Relaxed structures: Al

The outermost plane of Al on both faces of a (001) film of Al was replaced by Ni, Cu or Nb. The film has 6 atoms in its cell. They relaxed, at the in-plane lattice that an earlier step gave it.

A (001) film of Al, about 12 Å thick, relaxed in PBEsol (VASP):
6
Lattice="2.8413 0 0 0 2.8413 0 0 0 23.0307" pbc="T T F"
Al 1.421 1.421 6.521
Al 0 0 8.518
Al 1.421 1.421 10.508
Al 0 0 12.522
Al 1.421 1.421 14.513
Al 0 0 16.509

A (001) film of Al, about 12 Å thick, with Ni for the outermost Al, relaxed in PBEsol (VASP):
6
Lattice="2.8413 0 0 0 2.8413 0 0 0 23.0056" pbc="T T F"
Ni 1.421 1.421 7.106
Al 0 0 8.38
Al 1.421 1.421 10.446
Al 0 0 12.559
Al 1.421 1.421 14.625
Ni 0 0 15.899

A (001) film of Al, about 12 Å thick, with Cu for the outermost Al, relaxed in PBEsol (VASP):
6
Lattice="2.8413 0 0 0 2.8413 0 0 0 23.0056" pbc="T T F"
Cu 1.421 1.421 7.026
Al 0 0 8.502
Al 1.421 1.421 10.515
Al 0 0 12.491
Al 1.421 1.421 14.504
Cu 0 0 15.98

A (001) film of Al, about 12 Å thick, with Nb for the outermost Al, relaxed in PBEsol (VASP):
6
Lattice="2.8413 0 0 0 2.8413 0 0 0 23.0056" pbc="T T F"
Nb 1.421 1.421 6.426
Al 0 0 8.369
Al 1.421 1.421 10.454
Al 0 0 12.551
Al 1.421 1.421 14.637
Nb 0 0 16.58
